Relaxed structures: Rh2PdSb

In Rh2PdSb, one Rh atom in 16 was replaced by Ni or Pt. All runs used one cell of 32 atoms, in which the atoms and the lattice relaxed.

Rh2PdSb (I4/mmm), relaxed in r2SCAN+rVV10:
{"group": "I4/mmm", "cell": {"a": 4.137, "c": 7.133}, "sites": [["Pd", "2a", 0, 0, 0], ["Rh", "4d", 0, 0.5, 0.25], ["Sb", "2b", 0, 0, 0.5]]}

Rh2PdSb (I4/mmm), relaxed in HSE06:
{"group": "I4/mmm", "cell": {"a": 4.138, "c": 7.102}, "sites": [["Pd", "2a", 0, 0, 0], ["Rh", "4d", 0, 0.5, 0.25], ["Sb", "2b", 0, 0, 0.5]]}

Rh2PdSb (I4/mmm), relaxed in HSEsol:
{"group": "I4/mmm", "cell": {"a": 4.098, "c": 7.06}, "sites": [["Pd", "2a", 0, 0, 0], ["Rh", "4d", 0, 0.5, 0.25], ["Sb", "2b", 0, 0, 0.5]]}

Ni substituting for Rh in Rh2PdSb (I4/mmm), 1 in 16, relaxed in r2SCAN:
{"group": "I-4m2", "cell": {"a": 8.297, "c": 14.271}, "sites": [["Ni", "2d", 0, 0.5, 0.75], ["Pd", "8i", 0, 0.2467, 0.3739], ["Pd", "8i", 0, 0.2623, 0.8733], ["Rh", "2a", 0, 0, 0], ["Rh", "2b", 0, 0, 0.5], ["Rh", "2c", 0, 0.5, 0.25], ["Rh", "4e", 0, 0, 0.2456], ["Rh", "4f", 0, 0.5, 0.005], ["Rh", "8g", 0.2486, 0.2486, 0], ["Rh", "8h", 0.2492, 0.2508, 0.75], ["Sb", "8i", 0, 0.2484, 0.1248], ["Sb", "8i", 0, 0.2505, 0.6251]]}

Ni substituting for Rh in Rh2PdSb (I4/mmm), 1 in 16, relaxed in PBEsol:
{"group": "I-4m2", "cell": {"a": 8.227, "c": 14.262}, "sites": [["Ni", "2d", 0, 0.5, 0.75], ["Pd", "8i", 0, 0.2468, 0.3739], ["Pd", "8i", 0, 0.2614, 0.8736], ["Rh", "2a", 0, 0, 0], ["Rh", "2b", 0, 0, 0.5], ["Rh", "2c", 0, 0.5, 0.25], ["Rh", "4e", 0, 0, 0.2458], ["Rh", "4f", 0, 0.5, 0.0049], ["Rh", "8g", 0.249, 0.249, 0], ["Rh", "8h", 0.2493, 0.2507, 0.75], ["Sb", "8i", 0, 0.2484, 0.1248], ["Sb", "8i", 0, 0.2508, 0.6253]]}

Ni substituting for Rh in Rh2PdSb (I4/mmm), 1 in 16, relaxed in r2SCAN+rVV10:
{"group": "I-4m2", "cell": {"a": 8.26, "c": 14.234}, "sites": [["Ni", "2d", 0, 0.5, 0.75], ["Pd", "8i", 0, 0.247, 0.374], ["Pd", "8i", 0, 0.2618, 0.8732], ["Rh", "2a", 0, 0, 0], ["Rh", "2b", 0, 0, 0.5], ["Rh", "2c", 0, 0.5, 0.25], ["Rh", "4e", 0, 0, 0.246], ["Rh", "4f", 0, 0.5, 0.0047], ["Rh", "8g", 0.2486, 0.2486, 0], ["Rh", "8h", 0.2493, 0.2507, 0.75], ["Sb", "8i", 0, 0.2484, 0.1248], ["Sb", "8i", 0, 0.2506, 0.6252]]}

Ni substituting for Rh in Rh2PdSb (I4/mmm), 1 in 16, relaxed in HSE06:
{"group": "I-4m2", "cell": {"a": 8.272, "c": 14.144}, "sites": [["Ni", "2d", 0, 0.5, 0.75], ["Pd", "8i", 0, 0.248, 0.3753], ["Pd", "8i", 0, 0.2613, 0.8719], ["Rh", "2a", 0, 0, 0], ["Rh", "2b", 0, 0, 0.5], ["Rh", "2c", 0, 0.5, 0.25], ["Rh", "4e", 0, 0, 0.2474], ["Rh", "4f", 0, 0.5, 0.0032], ["Rh", "8g", 0.2458, 0.2458, 0], ["Rh", "8h", 0.2485, 0.2515, 0.25], ["Sb", "8i", 0, 0.2484, 0.1249], ["Sb", "8i", 0, 0.2503, 0.6251]]}

Pt substituting for Rh in Rh2PdSb (I4/mmm), 1 in 16, relaxed in r2SCAN:
{"group": "I-4m2", "cell": {"a": 8.318, "c": 14.33}, "sites": [["Pd", "8i", 0, 0.2497, 0.8747], ["Pd", "8i", 0, 0.2514, 0.3753], ["Pt", "2d", 0, 0.5, 0.75], ["Rh", "2a", 0, 0, 0], ["Rh", "2b", 0, 0, 0.5], ["Rh", "2c", 0, 0.5, 0.25], ["Rh", "4e", 0, 0, 0.2509], ["Rh", "4f", 0, 0.5, 0.5004], ["Rh", "8g", 0.2492, 0.2492, 0], ["Rh", "8h", 0.2494, 0.2506, 0.25], ["Sb", "8i", 0, 0.2466, 0.6231], ["Sb", "8i", 0, 0.2494, 0.125]]}

Pt substituting for Rh in Rh2PdSb (I4/mmm), 1 in 16, relaxed in PBEsol:
{"group": "I-4m2", "cell": {"a": 8.248, "c": 14.32}, "sites": [["Pd", "8i", 0, 0.2497, 0.8748], ["Pd", "8i", 0, 0.2514, 0.3752], ["Pt", "2d", 0, 0.5, 0.75], ["Rh", "2a", 0, 0, 0], ["Rh", "2b", 0, 0, 0.5], ["Rh", "2c", 0, 0.5, 0.25], ["Rh", "4e", 0, 0, 0.2508], ["Rh", "4f", 0, 0.5, 0.5004], ["Rh", "8g", 0.2492, 0.2492, 0], ["Rh", "8h", 0.2497, 0.2503, 0.25], ["Sb", "8i", 0, 0.2466, 0.6232], ["Sb", "8i", 0, 0.2495, 0.125]]}

Pt substituting for Rh in Rh2PdSb (I4/mmm), 1 in 16, relaxed in r2SCAN+rVV10:
{"group": "I-4m2", "cell": {"a": 8.281, "c": 14.294}, "sites": [["Pd", "8i", 0, 0.2497, 0.8748], ["Pd", "8i", 0, 0.2513, 0.3753], ["Pt", "2d", 0, 0.5, 0.75], ["Rh", "2a", 0, 0, 0], ["Rh", "2b", 0, 0, 0.5], ["Rh", "2c", 0, 0.5, 0.25], ["Rh", "4e", 0, 0, 0.2508], ["Rh", "4f", 0, 0.5, 0.5003], ["Rh", "8g", 0.2492, 0.2492, 0], ["Rh", "8h", 0.2495, 0.2505, 0.25], ["Sb", "8i", 0, 0.2467, 0.6232], ["Sb", "8i", 0, 0.2495, 0.125]]}

Pt substituting for Rh in Rh2PdSb (I4/mmm), 1 in 16, relaxed in HSE06:
{"group": "I-4m2", "cell": {"a": 8.282, "c": 14.239}, "sites": [["Pd", "8i", 0, 0.2492, 0.8736], ["Pd", "8i", 0, 0.252, 0.3764], ["Pt", "2d", 0, 0.5, 0.75], ["Rh", "2a", 0, 0, 0], ["Rh", "2b", 0, 0, 0.5], ["Rh", "2c", 0, 0.5, 0.25], ["Rh", "4e", 0, 0, 0.2519], ["Rh", "4f", 0, 0.5, 0.5018], ["Rh", "8g", 0.2473, 0.2473, 0], ["Rh", "8h", 0.2473, 0.2527, 0.25], ["Sb", "8i", 0, 0.2461, 0.6229], ["Sb", "8i", 0, 0.2494, 0.1249]]}

Pt substituting for Rh in Rh2PdSb (I4/mmm), 1 in 16, relaxed in HSEsol:
{"group": "I-4m2", "cell": {"a": 8.205, "c": 14.148}, "sites": [["Pd", "8i", 0, 0.2493, 0.8738], ["Pd", "8i", 0, 0.2518, 0.3762], ["Pt", "2d", 0, 0.5, 0.75], ["Rh", "2a", 0, 0, 0], ["Rh", "2b", 0, 0, 0.5], ["Rh", "2c", 0, 0.5, 0.25], ["Rh", "4e", 0, 0, 0.2516], ["Rh", "4f", 0, 0.5, 0.5016], ["Rh", "8g", 0.2475, 0.2475, 0], ["Rh", "8h", 0.2476, 0.2524, 0.25], ["Sb", "8i", 0, 0.2462, 0.623], ["Sb", "8i", 0, 0.2495, 0.125]]}
